Relaxed structures: HfO2

The amount of V in HfO2 was varied, by putting it in place of one Hf atom in cells of 48, 24 and 12 atoms. In each cell the atoms and the lattice relaxed.

HfO2 (P42/nmc), relaxed in PBEsol+U (Quantum ESPRESSO):
{"group": "P4_2/nmc", "origin": 2, "cell": {"a": 3.565, "c": 5.144}, "sites": [["Hf", "2a", 0.25, 0.75, 0.25], ["O", "4d", 0.25, 0.25, 0.4534]]}

HfO2 (P42/nmc), relaxed in rSCAN (GPAW):
{"group": "P4_2/nmc", "origin": 2, "cell": {"a": 3.573, "c": 5.181}, "sites": [["Hf", "2a", 0.25, 0.75, 0.25], ["O", "4d", 0.25, 0.25, 0.4488]]}

V substituting for Hf in HfO2 (P42/nmc), 6.25% V, spin-polarized, relaxed in HSE06 (our DFT code):
{"group": "I-42m", "cell": {"a": 10.1, "c": 10.457}, "sites": [["Hf", "2a", 0, 0, 0], ["Hf", "4c", 0, 0.5, 0], ["Hf", "8i", 0.2402, 0.2402, 0.5006], ["Hf", "16j", 0.0084, 0.2505, 0.7609], ["O", "8i", 0.1096, 0.1096, 0.4125], ["O", "8i", 0.1121, 0.1121, 0.1594], ["O", "8i", 0.1304, 0.1304, 0.9096], ["O", "8i", 0.1444, 0.1444, 0.6604], ["O", "16j", 0.1122, 0.366, 0.0981], ["O", "16j", 0.12, 0.3603, 0.3507], ["V", "2b", 0, 0, 0.5]]}

V substituting for Hf in HfO2 (P42/nmc), 6.25% V, spin-polarized, relaxed in PBEsol (our DFT code):
{"group": "I-42m", "cell": {"a": 10.069, "c": 10.365}, "sites": [["Hf", "2a", 0, 0, 0], ["Hf", "4c", 0, 0.5, 0], ["Hf", "8i", 0.2432, 0.2432, 0.5018], ["Hf", "16j", 0.0068, 0.2507, 0.7572], ["O", "8i", 0.1107, 0.1107, 0.4102], ["O", "8i", 0.1198, 0.1198, 0.1562], ["O", "8i", 0.1273, 0.1273, 0.9062], ["O", "8i", 0.1421, 0.1421, 0.6573], ["O", "16j", 0.1141, 0.3709, 0.1014], ["O", "16j", 0.1246, 0.3607, 0.3525], ["V", "2b", 0, 0, 0.5]]}

V substituting for Hf in HfO2 (P42/nmc), 6.25% V, spin-polarized, relaxed in r2SCAN (our DFT code):
{"group": "I-42m", "cell": {"a": 10.099, "c": 10.47}, "sites": [["Hf", "2a", 0, 0, 0], ["Hf", "4c", 0, 0.5, 0], ["Hf", "8i", 0.2407, 0.2407, 0.5008], ["Hf", "16j", 0.008, 0.2504, 0.7602], ["O", "8i", 0.1103, 0.1103, 0.4121], ["O", "8i", 0.1128, 0.1128, 0.1596], ["O", "8i", 0.1301, 0.1301, 0.91], ["O", "8i", 0.1436, 0.1436, 0.6603], ["O", "16j", 0.1126, 0.3663, 0.0976], ["O", "16j", 0.1204, 0.3607, 0.35], ["V", "2b", 0, 0, 0.5]]}

V substituting for Hf in HfO2 (P42/nmc), 12.5% V, spin-polarized, relaxed in HSE06 (our DFT code):
{"group": "I-4m2", "cell": {"a": 7.14, "c": 10.203}, "sites": [["Hf", "2a", 0, 0, 0], ["Hf", "4f", 0, 0.5, 0.0028], ["Hf", "8h", 0.2472, 0.2528, 0.25], ["O", "8i", 0, 0.2167, 0.598], ["O", "8i", 0, 0.2307, 0.108], ["O", "8i", 0, 0.2825, 0.8534], ["O", "8i", 0, 0.2848, 0.3515], ["V", "2b", 0, 0, 0.5]]}

V substituting for Hf in HfO2 (P42/nmc), 12.5% V, spin-polarized, relaxed in PBEsol (our DFT code):
{"group": "I-4m2", "cell": {"a": 7.123, "c": 10.161}, "sites": [["Hf", "2a", 0, 0, 0], ["Hf", "4f", 0, 0.5, 0.0023], ["Hf", "8h", 0.2474, 0.2526, 0.25], ["O", "8i", 0, 0.2172, 0.5998], ["O", "8i", 0, 0.2304, 0.1091], ["O", "8i", 0, 0.2831, 0.854], ["O", "8i", 0, 0.2843, 0.3528], ["V", "2b", 0, 0, 0.5]]}

V substituting for Hf in HfO2 (P42/nmc), 12.5% V, spin-polarized, relaxed in r2SCAN (our DFT code):
{"group": "I-4m2", "cell": {"a": 7.136, "c": 10.235}, "sites": [["Hf", "2a", 0, 0, 0], ["Hf", "4f", 0, 0.5, 0.0028], ["Hf", "8h", 0.2475, 0.2525, 0.25], ["O", "8i", 0, 0.2192, 0.5969], ["O", "8i", 0, 0.2321, 0.1063], ["O", "8i", 0, 0.2815, 0.8522], ["O", "8i", 0, 0.283, 0.3505], ["V", "2b", 0, 0, 0.5]]}

V substituting for Hf in HfO2 (P42/nmc), 25% V, spin-polarized, relaxed in HSE06 (our DFT code) (doubtful):
{"group": "I-42m", "cell": {"a": 4.997, "c": 10.431}, "sites": [["Hf", "2a", 0, 0, 0], ["Hf", "4d", 0, 0.5, 0.25], ["O", "8i", 0.2027, 0.2027, 0.159], ["O", "8i", 0.2202, 0.2202, 0.4116], ["V", "2b", 0, 0, 0.5]]}

V substituting for Hf in HfO2 (P42/nmc), 25% V, spin-polarized, relaxed in PBEsol (our DFT code):
{"group": "I-42m", "cell": {"a": 4.986, "c": 10.385}, "sites": [["Hf", "2a", 0, 0, 0], ["Hf", "4d", 0, 0.5, 0.25], ["O", "8i", 0.2037, 0.2037, 0.1582], ["O", "8i", 0.2209, 0.2209, 0.4105], ["V", "2b", 0, 0, 0.5]]}

V substituting for Hf in HfO2 (P42/nmc), 25% V, spin-polarized, relaxed in r2SCAN (our DFT code):
{"group": "I-42m", "cell": {"a": 4.998, "c": 10.444}, "sites": [["Hf", "2a", 0, 0, 0], ["Hf", "4d", 0, 0.5, 0.25], ["O", "8i", 0.2037, 0.2037, 0.159], ["O", "8i", 0.2215, 0.2215, 0.4114], ["V", "2b", 0, 0, 0.5]]}

V substituting for Hf in HfO2 (P42/nmc), 25% V, spin-polarized, relaxed in PBEsol+U (Quantum ESPRESSO):
{"group": "I-42m", "cell": {"a": 4.987, "c": 10.358}, "sites": [["Hf", "2a", 0, 0, 0], ["Hf", "4d", 0, 0.5, 0.25], ["O", "8i", 0.2059, 0.2059, 0.1569], ["O", "8i", 0.2223, 0.2223, 0.409], ["V", "2b", 0, 0, 0.5]]}

V substituting for Hf in HfO2 (P42/nmc), 25% V, spin-polarized, relaxed in rSCAN (GPAW):
{"group": "I-42m", "cell": {"a": 4.996, "c": 10.413}, "sites": [["Hf", "2a", 0, 0, 0], ["Hf", "4d", 0, 0.5, 0.25], ["O", "8i", 0.2039, 0.2039, 0.1583], ["O", "8i", 0.2216, 0.2216, 0.4107], ["V", "2b", 0, 0, 0.5]]}
